Relaxed structures: Nb3Ga4

In Nb3Ga4, every Nb atom was replaced by Ti, Mn, Mo or Ta. Each began in the structure of Nb3Ga4, and the atoms and the lattice relaxed within its symmetry.

Nb3Ga4 (Immm), relaxed in PBEsol (VASP):
{"group": "Immm", "cell": {"a": 3.38, "b": 3.886, "c": 17.116}, "sites": [["Ga", "4i", 0, 0, 0.4321], ["Ga", "4j", 0, 0.5, 0.3503], ["Nb", "2a", 0, 0, 0], ["Nb", "4j", 0, 0.5, 0.1967]]}

Ti3Ga4 (Immm), relaxed in PBEsol (VASP):
{"group": "Immm", "cell": {"a": 3.03, "b": 4.066, "c": 17.557}, "sites": [["Ga", "4i", 0, 0, 0.4315], ["Ga", "4j", 0, 0.5, 0.3508], ["Ti", "2a", 0, 0, 0], ["Ti", "4j", 0, 0.5, 0.2009]]}

Mo3Ga4 (Immm), unstable to distortion according to a learned potential, relaxed in PBEsol (VASP):
{"group": "Immm", "cell": {"a": 2.686, "b": 4.418, "c": 17.47}, "sites": [["Ga", "4i", 0, 0, 0.4297], ["Ga", "4j", 0, 0.5, 0.3561], ["Mo", "2a", 0, 0, 0], ["Mo", "4j", 0, 0.5, 0.2085]]}

Ta3Ga4 (Immm), relaxed in PBEsol (VASP):
{"group": "Immm", "cell": {"a": 2.82, "b": 4.482, "c": 17.6}, "sites": [["Ga", "4i", 0, 0, 0.4315], ["Ga", "4j", 0, 0.5, 0.3563], ["Ta", "2a", 0, 0, 0], ["Ta", "4j", 0, 0.5, 0.2048]]}

Mo3Ga4 (Immm), held on the lattice of Nb3Ga4, relaxed in PBEsol (VASP):
{"group": "Immm", "cell": {"a": 3.381, "b": 3.885, "c": 17.116}, "sites": [["Ga", "4i", 0, 0, 0.4315], ["Ga", "4j", 0, 0.5, 0.3443], ["Mo", "2a", 0, 0, 0], ["Mo", "4j", 0, 0.5, 0.1939]]}
